Crystal record: Li7O2I3 (I4/mmm)

This crystal was modelled from Li7O2Br3 (I4/mmm) by replacing Br by I.

PBEsol: plane-wave DFT (VASP), gave the structure
HSE06: hybrid DFT (Quantum ESPRESSO), at the PBEsol geometry
PET-OMat-S: machine-learned potential, relaxed for itself

Computing times, on virtual CPUs of a shared AMD EPYC server
Method | k-points | One run
PBEsol (VASP) | 7×7×7 | not given
r2SCAN (VASP) | 7×7×7 | not given
DD-r2SCANH (VASP) | 4×4×4 | not given
HSE06 (Quantum ESPRESSO) | 4×4×4 | 46 min on 16 CPUs
HSE06+BSE (VASP) | 6×6×6 | not given
PET-OMat-S | n/a | under 1 s on 1 CPU
One run is the wall time to compute the 12-atom cell from scratch, at fixed geometry with those k-points, plus any analysis of its bands, orbitals and charges, which differs between methods. One run of DD-r2SCANH (VASP) leaves out the run for its permittivity. The time of a method with +BSE in its name includes its semilocal bands and screening, but not the run whose gap it borrows.

Spin-orbit coupling is left out of the properties listed below, though the crystal holds I. The formation energy's elemental references include the I2 molecule. For the thermal conductivity, force constants were fitted to randomly displaced supercells, with k-meshes of their own, for the phonons' Boltzmann equation with three-phonon, four-phonon and isotope scattering. The crystal is perfect, ordered and at its 0 K volume, and conduction and scattering by electrons are left out. With PBEsol, half of about 90 measured crystals came within a fifth and nine in ten within a factor of 1.7, not counting the softest and most anharmonic, for which no value is given. Heat that tunnels between modes is added, by Wigner's formula. Where vibrations are sensitive to thermal motion, as here, PBEsol has typically come out a sixth too low. A learned potential lacks long-range dipole forces, and is typically 10 to 25% from DFT.

Tetragonal, I4/mmm (No. 139), with a = 4.080 Å, c = 23.328 Å
Li 2a (0, 0, 0), 4e (0, 0, 0.1666), 8g (0, 1/2, 0.0891)
O 4e (0, 0, 0.0867)
I 2b (0, 0, 1/2), 4e (0, 0, 0.3136)

Property | PBEsol | HSE06 | PET-OMat-S
Band gap (eV) | 4.05 | 5.28 | n/a
Formation energy (eV/atom) | −1.603 | n/a | n/a
Volume per atom (Å³) | 16.18 | n/a | 17.46
Mean lattice thermal conductivity at 300 K (W/(m K)) | 1.80 | n/a | 1.38

In PBEsol the gap is indirect; the valence edge is mainly O p and I p. Excitons were added by the Bethe-Salpeter equation (HSE06+BSE, in VASP), on PBEsol bands moved rigidly to the gap of HSE06. In tests, such excitons' binding energies lay up to 35% above those of published calculations. The ions are held still. In a polar crystal their screening weakens the real binding, at times severalfold if it is well under 1 eV. The equation's k-mesh and limited bands can put its refractive index 5% off, or 10% near the absorption edge. HSE06's gap is often 1 to 3 eV too narrow in a wide-gap crystal, and about 1 eV in a thin film, which puts the excitons too low by as much, and an index up to 15% too high. In HSE06+BSE, the lowest direct exciton's binding energy is 0.41 eV, the lowest bright exciton's energy is 5.02 eV and the mean refractive index at 589 nm is 2.22. The binding energy counts from the smallest direct gap, and that exciton is bright.

At 0 K, PBEsol finds no imaginary vibration at the zone centre.